Computed properties of InBiS (P21/m)

This crystal was derived from InAsS (P21/m) by replacing As by Bi.

Method
VASP relaxed the cell in PBEsol, with PBE PAW potentials (S, In_d, Bi_d), a 450 eV cutoff, Gaussian smearing of 0.1 eV. A copy was also relaxed with LDA (GPAW).

Computing times, on virtual CPUs of a shared Intel Xeon server
Method | k-points | One run
PBEsol (VASP) | 9×9×4 | not given
LDA (GPAW) | 9×9×4 | 3.4 min on 4 CPUs
MS2 (VASP) | 9×9×4 | not given
One run is the wall time to compute the 6-atom cell from scratch, at fixed geometry with those k-points, plus any analysis of its bands, orbitals and charges, which differs between methods.

An atom moved by 0.9 Å as the cell relaxed, so its bonds may not be those that it was built with. The formation energy's elemental references include the S8 molecule. The density of states is a broadened average over interpolated bands, and can be 20% or more from the value at the Fermi level itself.

Structure
The crystal is monoclinic (P21/m). Its primitive cell in POSCAR format:
InBiS
1.0
4.8606 0 0.0432
0 4.0879 0
-0.7189 0 8.6382
S Bi In
2 2 2
Direct
0.2487 0.75 0.8989
0.7513 0.25 0.1011
0.245 0.75 0.4923
0.755 0.25 0.5077
0.0665 0.75 0.1656
0.9335 0.25 0.8344

Stability
At 0 K, PBEsol finds almost no stiffness against one strain.

Properties
Formation energy (eV/atom): PBEsol gives −0.287, LDA gives −0.337
Volume per atom (Å³): PBEsol gives 28.63, LDA gives 27.46
Density of states at E_F (states/eV per atom): PBEsol gives 0.16, LDA gives 0.16
Highest phonon at Γ (cm⁻¹): PBEsol gives 281

It has no band gap in PBEsol, and the states at the Fermi level are mainly Bi p. The machine-learned potential PET-OMAD-S has no result, as it relaxes the crystal to another structure.